Triclinic HfSnCl8 from first principles

This crystal was built from ZrCl4 (P2/c) by replacing Zr by Sn, then making a 2 + 2 superlattice of Sn and Hf (001) planes.

VASP relaxed the cell in r2SCAN+D3(BJ), with PBE PAW potentials (Cl, Sn_d, Hf_pv), a 450 eV cutoff, Gaussian smearing of 0.02 eV. That geometry also served for the hybrid HSE06@PBE (GPAW).

Computing times, on virtual CPUs of a shared server
Method | k-points | One run
r2SCAN+D3(BJ) (VASP) | 4×3×2 | not given
r2SCAN+D3(BJ) (GPAW) | 4×3×2 | 8.2 min on 8 CPUs
r2SCAN (GPAW) | 4×3×2 | 10 min on 8 CPUs
HSE06@PBE (GPAW) | 2×2×1 | 2.3 min on 4 CPUs
One run is the wall time to compute the 20-atom cell from scratch, at fixed geometry with those k-points, plus any analysis of its bands, orbitals and charges, which differs between methods.

The crystal is triclinic (P-1). Its primitive cell in extended XYZ format, in Å:
20
Lattice="6.3016 -0.0033 0.0294 -0.0038 7.2677 0.0055 -2.3562 0.0102 11.6724" pbc="T T T"
Cl 1.661 4.622 0.073
Cl 3.636 4.614 6.007
Cl -0.428 0.802 2.879
Cl 1.487 0.796 8.738
Cl 2.455 6.479 2.969
Cl 4.37 6.473 8.828
Cl 0.305 2.66 5.7
Cl 2.281 2.653 11.635
Cl 1.456 0.801 0.054
Cl 3.418 0.792 5.876
Cl 2.658 2.695 3.062
Cl -1.698 2.628 8.848
Cl 5.639 4.646 2.859
Cl 1.284 4.58 8.645
Cl 0.523 6.482 5.831
Cl 2.485 6.473 11.653
Hf 1.511 1.21 4.385
Hf 2.431 6.065 7.322
Sn 3.419 1.177 10.253
Sn 0.523 6.098 1.455

At 0 K, the machine-learned potential PET-OMAD-S+D3(BJ) finds no imaginary vibration in a supercell of 80 atoms.

Property | Method and value
Band gap (eV) | r2SCAN+D3(BJ) gives 3.01, HSE06@PBE gives 3.92
Formation energy (eV/atom) | r2SCAN+D3(BJ) gives −1.649
Volume per atom (Å³) | r2SCAN+D3(BJ) gives 26.75
Harmonic-mean electron mass (m_e) | r2SCAN+D3(BJ) gives 1.971

In r2SCAN+D3(BJ) the gap is nearly direct in this ordered cell; the valence edge is mainly Cl p; the conduction edge is mainly Cl p and Sn s.